Relaxed structures: Pd6NiGa

In Pd6NiGa, every Ga atom was replaced by Al or Sn. Each began in the structure of Pd6NiGa, and the atoms and the lattice relaxed within its symmetry.

Pd6NiGa (P4/mmm), unstable to distortion according to a learned potential, relaxed in PBEsol (VASP):
{"group": "P4/mmm", "cell": {"a": 5.413, "c": 3.807}, "sites": [["Ga", "1c", 0.5, 0.5, 0], ["Ni", "1a", 0, 0, 0], ["Pd", "2f", 0, 0.5, 0], ["Pd", "4k", 0.2485, 0.2485, 0.5]]}

Pd6NiGa (P4/mmm), unstable to distortion according to a learned potential, relaxed in optPBE-vdW (VASP):
{"group": "P4/mmm", "cell": {"a": 5.523, "c": 3.887}, "sites": [["Ga", "1c", 0.5, 0.5, 0], ["Ni", "1a", 0, 0, 0], ["Pd", "2f", 0, 0.5, 0], ["Pd", "4k", 0.2489, 0.2489, 0.5]]}

Pd6NiAl (P4/mmm), relaxed in PBEsol (VASP):
{"group": "P4/mmm", "cell": {"a": 5.401, "c": 3.811}, "sites": [["Al", "1c", 0.5, 0.5, 0], ["Ni", "1a", 0, 0, 0], ["Pd", "2f", 0, 0.5, 0], ["Pd", "4k", 0.2491, 0.2491, 0.5]]}

Pd6NiAl (P4/mmm), relaxed in optPBE-vdW (VASP):
{"group": "P4/mmm", "cell": {"a": 5.507, "c": 3.882}, "sites": [["Al", "1c", 0.5, 0.5, 0], ["Ni", "1a", 0, 0, 0], ["Pd", "2f", 0, 0.5, 0], ["Pd", "4k", 0.25, 0.25, 0.5]]}

Pd6NiSn (P4/mmm), relaxed in PBEsol (VASP):
{"group": "P4/mmm", "cell": {"a": 5.507, "c": 3.862}, "sites": [["Ni", "1a", 0, 0, 0], ["Pd", "2f", 0, 0.5, 0], ["Pd", "4k", 0.244, 0.244, 0.5], ["Sn", "1c", 0.5, 0.5, 0]]}

Pd6NiSn (P4/mmm), relaxed in optPBE-vdW (VASP):
{"group": "P4/mmm", "cell": {"a": 5.618, "c": 3.945}, "sites": [["Ni", "1a", 0, 0, 0], ["Pd", "2f", 0, 0.5, 0], ["Pd", "4k", 0.2442, 0.2442, 0.5], ["Sn", "1c", 0.5, 0.5, 0]]}

Pd6NiSn (P4/mmm), held on the lattice of Pd6NiGa, relaxed in r2SCAN (VASP):
{"group": "P4/mmm", "cell": {"a": 5.454, "c": 3.844}, "sites": [["Ni", "1a", 0, 0, 0], ["Pd", "2f", 0, 0.5, 0], ["Pd", "4k", 0.2443, 0.2443, 0.5], ["Sn", "1c", 0.5, 0.5, 0]]}

Pd6NiSn (P4/mmm), held on the lattice of Pd6NiGa, relaxed in PBEsol (VASP):
{"group": "P4/mmm", "cell": {"a": 5.413, "c": 3.807}, "sites": [["Ni", "1a", 0, 0, 0], ["Pd", "2f", 0, 0.5, 0], ["Pd", "4k", 0.244, 0.244, 0.5], ["Sn", "1c", 0.5, 0.5, 0]]}

Pd6NiSn (P4/mmm), held on the lattice of Pd6NiGa, relaxed in optPBE-vdW (VASP):
{"group": "P4/mmm", "cell": {"a": 5.523, "c": 3.887}, "sites": [["Ni", "1a", 0, 0, 0], ["Pd", "2f", 0, 0.5, 0], ["Pd", "4k", 0.2442, 0.2442, 0.5], ["Sn", "1c", 0.5, 0.5, 0]]}
